Relaxed structures: CaLaLiIn

The Ca and La atoms of CaLaLiIn were arranged in different patterns on the sites that they share. All patterns used one cell of 16 atoms with 8 of these sites, and the atoms and the lattice relaxed.

CaLaLiIn (F-43m), relaxed in r2SCAN (VASP):
{"group": "F-43m", "cell": {"a": 7.795}, "sites": [["Ca", "4a", 0, 0, 0], ["In", "4c", 0.25, 0.25, 0.25], ["La", "4b", 0, 0, 0.5], ["Li", "4d", 0.25, 0.25, 0.75]]}

CaLaLiIn (F-43m), relaxed in PBEsol (VASP):
{"group": "F-43m", "cell": {"a": 7.688}, "sites": [["Ca", "4a", 0, 0, 0], ["In", "4c", 0.25, 0.25, 0.25], ["La", "4b", 0, 0, 0.5], ["Li", "4d", 0.25, 0.25, 0.75]]}

CaLaLiIn (P42/mmc), relaxed in r2SCAN (VASP):
{"group": "P4_2/mmc", "cell": {"a": 5.567, "c": 7.719}, "sites": [["Ca", "2e", 0, 0, 0.25], ["In", "2c", 0, 0.5, 0], ["La", "2f", 0.5, 0.5, 0.25], ["Li", "2d", 0, 0.5, 0.5]]}

CaLaLiIn (P42/mmc), relaxed in PBEsol (VASP):
{"group": "P4_2/mmc", "cell": {"a": 5.521, "c": 7.471}, "sites": [["Ca", "2e", 0, 0, 0.25], ["In", "2c", 0, 0.5, 0], ["La", "2f", 0.5, 0.5, 0.25], ["Li", "2d", 0, 0.5, 0.5]]}

CaLaLiIn (P-43m), relaxed in PBEsol (VASP):
{"group": "P-43m", "cell": {"a": 7.692}, "sites": [["Ca", "1a", 0, 0, 0], ["Ca", "3d", 0, 0, 0.5], ["In", "4e", 0.248, 0.248, 0.752], ["La", "1b", 0.5, 0.5, 0.5], ["La", "3c", 0, 0.5, 0.5], ["Li", "4e", 0.2431, 0.2431, 0.2431]]}

CaLaLiIn (P4/nmm), relaxed in r2SCAN (VASP):
{"group": "P4/nmm", "origin": 2, "cell": {"a": 5.476, "c": 7.927}, "sites": [["Ca", "2a", 0.25, 0.75, 0], ["In", "2c", 0.25, 0.25, 0.2445], ["La", "2b", 0.25, 0.75, 0.5], ["Li", "2c", 0.25, 0.25, 0.7628]]}

CaLaLiIn (P4/nmm), relaxed in PBEsol (VASP):
{"group": "P4/nmm", "origin": 2, "cell": {"a": 5.369, "c": 7.858}, "sites": [["Ca", "2a", 0.25, 0.75, 0], ["In", "2c", 0.25, 0.25, 0.2442], ["La", "2b", 0.25, 0.75, 0.5], ["Li", "2c", 0.25, 0.25, 0.7642]]}
